Relaxed structures: Cs2TiF6

In Cs2TiF6, every Ti atom was replaced by Zr or Hf. Each began in the structure of Cs2TiF6, and the atoms and the lattice relaxed within its symmetry.

Cs2TiF6 (P-3m1), relaxed in r2SCAN (VASP):
{"group": "P-3m1", "cell": {"a": 6.206, "c": 4.954}, "sites": [["Cs", "2d", "1/3", "2/3", 0.3009], ["F", "6i", 0.1452, 0.2904, 0.7871], ["Ti", "1a", 0, 0, 0]]}

Cs2TiF6 (P-3m1), relaxed in vdW-DF-C09 (SIESTA):
{"group": "P-3m1", "cell": {"a": 6.122, "c": 4.841}, "sites": [["Cs", "2d", "1/3", "2/3", 0.2915], ["F", "6i", 0.1475, 0.2951, 0.7824], ["Ti", "1a", 0, 0, 0]]}

Cs2ZrF6 (P-3m1), relaxed in r2SCAN (VASP):
{"group": "P-3m1", "cell": {"a": 6.397, "c": 4.958}, "sites": [["Cs", "2d", "1/3", "2/3", 0.3018], ["F", "6i", 0.1525, 0.305, 0.7761], ["Zr", "1a", 0, 0, 0]]}

Cs2ZrF6 (P-3m1), relaxed in vdW-DF-C09 (SIESTA):
{"group": "P-3m1", "cell": {"a": 6.305, "c": 4.852}, "sites": [["Cs", "2d", "1/3", "2/3", 0.2909], ["F", "6i", 0.1552, 0.3103, 0.7717], ["Zr", "1a", 0, 0, 0]]}

Cs2HfF6 (P-3m1), relaxed in r2SCAN (VASP) (doubtful: two programs disagree under PBEsol):
{"group": "P-3m1", "cell": {"a": 6.365, "c": 4.958}, "sites": [["Cs", "2d", "1/3", "2/3", 0.3029], ["F", "6i", 0.151, 0.302, 0.7777], ["Hf", "1a", 0, 0, 0]]}

Cs2HfF6 (P-3m1), relaxed in vdW-DF-C09 (SIESTA):
{"group": "P-3m1", "cell": {"a": 6.287, "c": 4.858}, "sites": [["Cs", "2d", "1/3", "2/3", 0.292], ["F", "6i", 0.1542, 0.3083, 0.7728], ["Hf", "1a", 0, 0, 0]]}

Cs2ZrF6 (P-3m1), held on the lattice of Cs2TiF6, relaxed in r2SCAN (VASP):
{"group": "P-3m1", "cell": {"a": 6.206, "c": 4.953}, "sites": [["Cs", "2d", "1/3", "2/3", 0.3016], ["F", "6i", 0.1562, 0.3123, 0.7747], ["Zr", "1a", 0, 0, 0]]}

Cs2ZrF6 (P-3m1), held on the lattice of Cs2TiF6, relaxed in PBEsol (GPAW):
{"group": "P-3m1", "cell": {"a": 6.152, "c": 4.975}, "sites": [["Cs", "2d", "1/3", "2/3", 0.3031], ["F", "6i", 0.1563, 0.3126, 0.7764], ["Zr", "1a", 0, 0, 0]]}

Cs2ZrF6 (P-3m1), held on the lattice of Cs2TiF6, relaxed in vdW-DF-C09 (SIESTA):
{"group": "P-3m1", "cell": {"a": 6.121, "c": 4.843}, "sites": [["Cs", "2d", "1/3", "2/3", 0.2907], ["F", "6i", 0.1587, 0.3174, 0.77], ["Zr", "1a", 0, 0, 0]]}
